Relaxed structures: Ge3Si2C

One point defect at a time was put into Ge3Si2C: C vacancy; Ge vacancy (next to 4 Si). The perfect cell has 30 atoms. Its lattice was held, and the atoms relaxed.

A neutral C vacancy in Ge3Si2C (Imm2), 30-atom cell, relaxed in PBEsol (GPAW):
29
Lattice="-3.7211 -7.2381 0 7.4421 -3.6191 0 -1.8605 5.4286 7.909" pbc="T T T"
Ge 0 -3.619 0.033
Ge -0.003 -7.372 0.124
Ge 3.744 -7.382 0.082
Ge -3.718 -7.104 0.124
Ge 3.698 -3.475 0.082
Ge 3.721 -5.429 1.547
Ge -0.003 -5.44 1.612
Ge 0.003 -1.798 1.612
Ge -3.791 -5.429 1.991
Ge 3.791 -1.809 1.991
C 1.874 -5.261 2.65
C -1.874 -1.977 2.65
C -1.776 -5.473 2.736
C 1.776 -1.765 2.736
Si 1.85 -6.979 3.53
Si -1.85 -0.259 3.53
Si -1.848 -3.704 3.633
Si 1.848 -3.534 3.633
Si 1.861 0 3.675
Ge -3.764 -3.593 5.039
Ge 3.764 -3.645 5.039
Ge 0 -3.619 5.093
Ge -0.04 -0.037 5.083
Ge 3.761 0.037 5.083
Si 3.739 -1.817 6.514
Si -0.018 1.816 6.514
Si -3.721 -1.81 6.585
Si 0 -1.838 6.611
Si 3.721 1.838 6.611

A neutral Ge vacancy (next to 4 Si) in Ge3Si2C (Imm2), 30-atom cell, relaxed in PBEsol (GPAW):
29
Lattice="-3.7211 -7.2381 0 7.4421 -3.6191 0 -1.8605 5.4286 7.909" pbc="T T T"
Ge 3.766 -3.676 0.026
Ge -0.045 -3.562 0.026
Ge 0 -7.238 0.087
Ge 3.799 -7.238 0.081
Ge 7.364 -3.62 0.081
Ge -0.047 -5.368 1.601
Ge 3.768 -1.87 1.601
Ge -3.721 -5.429 1.671
Ge 3.65 -5.44 1.684
Ge 0.071 -1.798 1.684
C -1.846 -5.431 2.732
C 1.78 -5.392 2.734
C 1.941 -1.846 2.734
C 5.567 -1.807 2.732
C -1.861 -1.81 2.776
Si 1.47 -7.217 3.631
Si 2.251 -0.021 3.631
Si -1.943 -3.627 3.689
Si 1.861 -3.619 3.687
Si -1.778 0.008 3.689
Ge -3.96 -3.54 5.083
Ge 0.239 -0.079 5.083
Ge -0.045 -3.879 5.156
Ge 3.766 -3.36 5.156
Si 3.714 -1.261 6.491
Si 3.728 1.261 6.491
Si 0 1.81 6.541
Si 0.038 -1.95 6.595
Si -3.759 -1.669 6.595
